Relaxed structures: CaMgO2

In CaMgO2, every Mg atom was replaced by Cu or Zn. Each began in the structure of CaMgO2, and the atoms and the lattice relaxed within its symmetry.

CaMgO2 (Pmmn), relaxed in HSE06 (VASP):
{"group": "Pmmn", "origin": 2, "cell": {"a": 3.148, "b": 4.605, "c": 6.402}, "sites": [["Ca", "2a", 0.25, 0.25, 0.8648], ["Mg", "2a", 0.25, 0.25, 0.3843], ["O", "2b", 0.25, 0.75, 0.3984], ["O", "2b", 0.25, 0.75, 0.8525]]}

CaMgO2 (Pmmn), relaxed in optB88-vdW (SIESTA):
{"group": "Pmmn", "origin": 2, "cell": {"a": 3.185, "b": 4.63, "c": 6.453}, "sites": [["Ca", "2a", 0.25, 0.25, 0.866], ["Mg", "2a", 0.25, 0.25, 0.3832], ["O", "2b", 0.25, 0.75, 0.3964], ["O", "2b", 0.25, 0.75, 0.8551]]}

CaCuO2 (Pmmn), spin-polarized, relaxed in HSE06 (VASP):
{"group": "Pmmn", "origin": 2, "cell": {"a": 3.055, "b": 4.992, "c": 6.124}, "sites": [["Ca", "2a", 0.25, 0.25, 0.8487], ["Cu", "2a", 0.25, 0.25, 0.3689], ["O", "2b", 0.25, 0.75, 0.4184], ["O", "2b", 0.25, 0.75, 0.8595]]}

CaCuO2 (Pmmn), spin-polarized, relaxed in PBEsol (GPAW):
{"group": "Pmmn", "origin": 2, "cell": {"a": 3.086, "b": 4.889, "c": 6.053}, "sites": [["Ca", "2a", 0.25, 0.25, 0.8425], ["Cu", "2a", 0.25, 0.25, 0.3602], ["O", "2b", 0.25, 0.75, 0.4259], ["O", "2b", 0.25, 0.75, 0.8675]]}

CaCuO2 (Pmmn), spin-polarized, relaxed in r2SCAN (VASP):
{"group": "Pmmn", "origin": 2, "cell": {"a": 3.066, "b": 4.97, "c": 6.105}, "sites": [["Ca", "2a", 0.25, 0.25, 0.8446], ["Cu", "2a", 0.25, 0.25, 0.3639], ["O", "2b", 0.25, 0.75, 0.4242], ["O", "2b", 0.25, 0.75, 0.8634]]}

CaCuO2 (Pmmn), spin-polarized, relaxed in optB88-vdW (SIESTA) (doubtful):
{"group": "Pmmn", "origin": 2, "cell": {"a": 3.21, "b": 4.715, "c": 6.211}, "sites": [["Ca", "2a", 0.25, 0.25, 0.8501], ["Cu", "2a", 0.25, 0.25, 0.3712], ["O", "2b", 0.25, 0.75, 0.4185], ["O", "2b", 0.25, 0.75, 0.8681]]}

CaZnO2 (Pmmn), unstable to distortion according to a learned potential, relaxed in HSE06 (VASP):
{"group": "Pmmn", "origin": 2, "cell": {"a": 3.179, "b": 4.671, "c": 6.338}, "sites": [["Ca", "2a", 0.25, 0.25, 0.8595], ["O", "2b", 0.25, 0.75, 0.4021], ["O", "2b", 0.25, 0.75, 0.8603], ["Zn", "2a", 0.25, 0.25, 0.38]]}

CaZnO2 (Pmmn), unstable to distortion according to a learned potential, relaxed in r2SCAN (VASP):
{"group": "Pmmn", "origin": 2, "cell": {"a": 3.178, "b": 4.67, "c": 6.326}, "sites": [["Ca", "2a", 0.25, 0.25, 0.8586], ["O", "2b", 0.25, 0.75, 0.4042], ["O", "2b", 0.25, 0.75, 0.8608], ["Zn", "2a", 0.25, 0.25, 0.379]]}

CaZnO2 (Pmmn), unstable to distortion according to a learned potential, relaxed in optB88-vdW (SIESTA):
{"group": "Pmmn", "origin": 2, "cell": {"a": 3.203, "b": 4.681, "c": 6.361}, "sites": [["Ca", "2a", 0.25, 0.25, 0.859], ["O", "2b", 0.25, 0.75, 0.4027], ["O", "2b", 0.25, 0.75, 0.8638], ["Zn", "2a", 0.25, 0.25, 0.3787]]}
